Relaxed structures: Mg2Ge3O8

One point defect at a time was put into Mg2Ge3O8: O vacancy (next to 3 Ge and 1 Mg); Mg vacancy (6-fold site); Li interstitial. The perfect cell has 26 atoms. Its lattice was held, and the atoms relaxed.

Mg2Ge3O8 (P63mc), relaxed in vdW-DF3-opt2 (Quantum ESPRESSO):
{"group": "P6_3mc", "cell": {"a": 5.805, "c": 9.335}, "sites": [["Ge", "6c", 0.1628, 0.3256, 0.2455], ["Mg", "2b", "1/3", "2/3", 0.5282], ["Mg", "2b", "1/3", "2/3", 0.9171], ["O", "2a", 0, 0, 0.3572], ["O", "2b", "1/3", "2/3", 0.1331], ["O", "6c", 0.0392, 0.5196, 0.3623], ["O", "6c", 0.1612, 0.3225, 0.6447]]}

A neutral O vacancy (next to 3 Ge and 1 Mg) in Mg2Ge3O8 (P63mc), 26-atom cell, relaxed in r2SCAN (our DFT code):
25
Lattice="5.7488 0 0 -2.8744 4.9786 0 0 0 9.3179" pbc="T T T"
Mg 2.911 1.636 0.261
O 0.017 3.307 1.266
O 1.403 0.787 1.357
O 4.382 0.787 1.37
O 2.892 3.366 1.357
Ge 0.021 1.607 2.297
Ge -1.453 4.156 2.292
Ge 1.491 4.153 2.297
O -2.854 4.964 3.319
O -1.258 2.572 3.377
O 1.296 2.568 3.37
O 0.015 4.778 3.377
Mg 2.894 1.646 3.968
Mg 0.002 3.315 4.917
O 0.077 1.606 5.966
O 1.52 4.105 5.966
O -1.493 4.178 6.03
Ge 4.203 0.89 6.687
Ge 1.338 0.787 7.03
Ge 2.859 3.422 7.03
O 5.643 0.059 7.942
O 2.812 0.2 8.03
O 1.591 2.398 8.014
O 4.105 2.439 8.03
Mg -0.02 3.328 8.565

A neutral O vacancy (next to 3 Ge and 1 Mg) in Mg2Ge3O8 (P63mc), 26-atom cell, relaxed in PBEsol (our DFT code):
25
Lattice="5.7724 0 0 -2.8862 4.999 0 0 0 9.3348" pbc="T T T"
Mg 2.92 1.644 0.262
O 0.016 3.321 1.261
O 1.411 0.793 1.359
O 4.395 0.793 1.372
O 2.903 3.377 1.359
Ge 0.02 1.614 2.301
Ge -1.461 4.174 2.296
Ge 1.496 4.171 2.301
O -2.867 4.985 3.334
O -1.261 2.585 3.39
O 1.296 2.582 3.383
O 0.014 4.795 3.39
Mg 2.904 1.653 3.952
Mg 0.003 3.328 4.926
O 0.082 1.614 5.972
O 1.527 4.117 5.972
O -1.494 4.192 6.04
Ge 4.228 0.889 6.704
Ge 1.346 0.79 7.04
Ge 2.872 3.435 7.04
O 5.662 0.061 7.96
O 1.6 2.406 8.037
O 2.824 0.205 8.051
O 4.119 2.447 8.051
Mg -0.02 3.342 8.564

A neutral Mg vacancy (6-fold site) in Mg2Ge3O8 (P63mc), 26-atom cell, spin-polarized, relaxed in r2SCAN (our DFT code):
{"group": "P3m1", "cell": {"a": 5.749, "c": 9.318}, "sites": [["Ge", "3d", 0.0043, 0.5022, 0.2472], ["Ge", "3d", 0.1699, 0.3399, 0.7509], ["Mg", "1a", 0, 0, 0.0327], ["Mg", "1a", 0, 0, 0.4294], ["Mg", "1c", "2/3", "1/3", 0.9235], ["O", "1a", 0, 0, 0.6416], ["O", "1b", "1/3", "2/3", 0.3536], ["O", "1b", "1/3", "2/3", 0.8633], ["O", "1c", "2/3", "1/3", 0.1321], ["O", "3d", 0.0261, 0.5131, 0.6453], ["O", "3d", 0.1762, 0.3525, 0.1404], ["O", "3d", 0.2971, 0.1486, 0.8626], ["O", "3d", 0.3589, 0.1795, 0.3476]]}

A neutral Mg vacancy (6-fold site) in Mg2Ge3O8 (P63mc), 26-atom cell, spin-polarized, relaxed in PBEsol (our DFT code):
{"group": "P3m1", "cell": {"a": 5.772, "c": 9.335}, "sites": [["Ge", "3d", 0.0042, 0.5021, 0.2464], ["Ge", "3d", 0.1704, 0.3409, 0.751], ["Mg", "1a", 0, 0, 0.0309], ["Mg", "1a", 0, 0, 0.4295], ["Mg", "1c", "2/3", "1/3", 0.9198], ["O", "1a", 0, 0, 0.6413], ["O", "1b", "1/3", "2/3", 0.3538], ["O", "1b", "1/3", "2/3", 0.8656], ["O", "1c", "2/3", "1/3", 0.1308], ["O", "3d", 0.0233, 0.5117, 0.6466], ["O", "3d", 0.1759, 0.3517, 0.14], ["O", "3d", 0.2956, 0.1478, 0.8642], ["O", "3d", 0.3591, 0.1795, 0.3474]]}

A neutral Li interstitial in Mg2Ge3O8 (P63mc), 26-atom cell, relaxed in r2SCAN (our DFT code):
27
Lattice="5.7488 0 0 -2.8744 4.9786 0 0 0 9.3179" pbc="T T T"
Mg 2.921 1.686 0.279
O 0.045 3.345 1.224
O 1.429 0.825 1.318
O 4.41 0.825 1.319
O 2.92 3.407 1.319
Ge 0.045 1.663 2.229
Ge -1.411 4.186 2.229
Ge 1.502 4.186 2.229
O 0.045 0.026 3.247
O -1.227 2.61 3.344
O 1.318 2.61 3.343
O 0.045 4.815 3.343
Mg 2.92 1.686 3.91
Mg 0.048 3.347 4.885
Li 0.049 0.028 4.971
O 2.924 1.688 5.931
O 0.049 1.602 5.973
O -1.463 4.22 5.973
O 1.56 4.22 5.973
Ge 1.474 0.851 7.002
Ge 4.373 0.851 7.003
Ge 2.924 3.361 7.003
O 0.049 0.028 7.98
O 2.923 0.208 8.059
O 1.642 2.427 8.059
O 4.205 2.428 8.061
Mg 0.05 3.348 8.583

A neutral Li interstitial in Mg2Ge3O8 (P63mc), 26-atom cell, relaxed in PBEsol (our DFT code):
27
Lattice="5.7724 0 0 -2.8862 4.999 0 0 0 9.3348" pbc="T T T"
Mg 2.933 1.694 0.281
O 0.047 3.36 1.218
O 1.439 0.831 1.32
O 4.427 0.831 1.32
O 2.933 3.419 1.32
Ge 0.047 1.671 2.233
Ge -1.415 4.204 2.233
Ge 1.509 4.204 2.233
O 0.047 0.027 3.257
O -1.228 2.624 3.356
O 1.322 2.624 3.356
O 0.047 4.832 3.356
Mg 2.933 1.694 3.9
Mg 0.048 3.36 4.894
Li 0.048 0.028 4.984
O 2.934 1.694 5.935
O 0.048 1.61 5.982
O -1.468 4.235 5.982
O 1.563 4.235 5.982
Ge 1.479 0.854 7.015
Ge 4.389 0.854 7.015
Ge 2.934 3.374 7.015
O 0.048 0.028 8.003
O 2.934 0.212 8.081
O 1.65 2.435 8.081
O 4.218 2.435 8.082
Mg 0.048 3.36 8.583

A neutral Li interstitial in Mg2Ge3O8 (P63mc), 26-atom cell, relaxed in vdW-DF3-opt2 (Quantum ESPRESSO):
27
Lattice="5.8055 0 0 -2.9027 5.0277 0 0 0 9.3352" pbc="T T T"
Mg 2.949 1.703 0.279
O 0.045 3.378 1.211
O 1.447 0.835 1.311
O 4.449 0.835 1.312
O 2.948 3.436 1.312
Ge 0.045 1.679 2.229
Ge -1.426 4.227 2.229
Ge 1.517 4.227 2.229
O 0.045 0.026 3.259
O -1.24 2.636 3.363
O 1.33 2.636 3.362
O 0.045 4.862 3.362
Mg 2.948 1.702 3.899
Mg 0.049 3.38 4.895
Li 0.049 0.028 4.987
O 2.953 1.705 5.929
O 0.05 1.623 5.976
O -1.472 4.26 5.976
O 1.572 4.26 5.977
Ge 1.489 0.86 7.017
Ge 4.417 0.86 7.019
Ge 2.953 3.395 7.019
O 0.05 0.029 8.015
O 2.952 0.212 8.09
O 1.66 2.451 8.09
O 4.246 2.451 8.092
Mg 0.051 3.381 8.577
